Ba2AuAl2 (R-3m)

Ba2AuAl2 was derived from Ba2PtAl2 (R-3m) by replacing Pt by Au.

r2SCAN: meta-GGA DFT (our DFT code), gave the structure
HSE06: hybrid DFT (our DFT code), relaxed for itself

Computing times, on virtual CPUs of a shared AMD EPYC server
Method | k-points | One run
r2SCAN (our DFT code) | 9×9×9 | 58 s on 1 CPU
r2SCAN (VASP) | 9×9×9 | not given
r2SCAN+SOC (our DFT code) | 9×9×9 | 55 s on 2 CPUs
HSE06 (our DFT code) | 7×7×7 | 29 s on 6 CPUs
HSE12 (our DFT code) | 7×7×7 | 37 s on 6 CPUs
One run is the wall time to compute the 5-atom cell from scratch, at fixed geometry with those k-points, plus any analysis of its bands, orbitals and charges, which differs between methods.

The plasma energy is the unscreened one, from the bands' slopes on the Fermi surface, which was sampled on a fine grid of its own, and not on the k-mesh. It is not the plasmon's energy, which is shifted by transitions between bands. Among metals that have been measured, Drude fits to optical data mostly come within 10% of such values for simple and noble metals. They are up to about 40% lower for transition metals and their compounds, and lower still for strongly correlated ones. The mean over directions is a root mean square, and can be far from the value in any one direction: here the values in the basal plane and along c differ by a factor of up to 1.7. Spin-orbit coupling can matter with Au: in tests on metals with 5d elements, it lowered the plasma energy by 5% typically and 17% at most. The product ρλ of resistivity and mean free path follows from the Fermi surface alone, which was sampled on a fine grid of its own, and not on the k-mesh. It assumes one mean free path λ for all electrons, and gives neither ρ nor λ by itself. The smaller it is, the less resistivity a thin film's or wire's surfaces add. As a guide to real films it is rough: among metals that have been measured, fits to resistivity against thickness match it for some, and are larger for most, at times tenfold. The mean over directions is a harmonic one, and can be far from the value in any one direction: here the values in the basal plane and along c differ by a factor of up to 2.3. Spin-orbit coupling can matter with Au: in tests on W and Pt, it raised ρλ by 10 to 25%. HSE06 tends to make a metal's bands too wide and its moments too large, so a GGA is often nearer to measurement.

Property | r2SCAN | HSE06
Formation energy (eV/atom) | −0.437 | −0.417
Volume per atom (Å³) | 34.97 | 35.53
Drude plasma energy (mean over directions), in eV | 3.20 | n/a
Resistivity times mean free path, ρλ (mean over directions), in 10⁻¹⁶ Ω m² | 21.6 | n/a

It has no band gap in r2SCAN. It has none in HSE06 or HSE12 either. The machine-learned potential MACE-MPA-0 disagrees on the volume per atom, giving 38.60 Å³.

At 0 K, r2SCAN finds no imaginary vibration at the zone centre, though PBEsol in our DFT code finds an imaginary vibration in a supercell of 320 atoms, which may only come from too few k-points.

The crystal is trigonal, R-3m (No. 166, hexagonal axes), with a = 4.396 Å, c = 31.353 Å. Its sites are Al 6c (0, 0, 0.3115); Ba 6c (0, 0, 0.4284); Au 3a (0, 0, 0).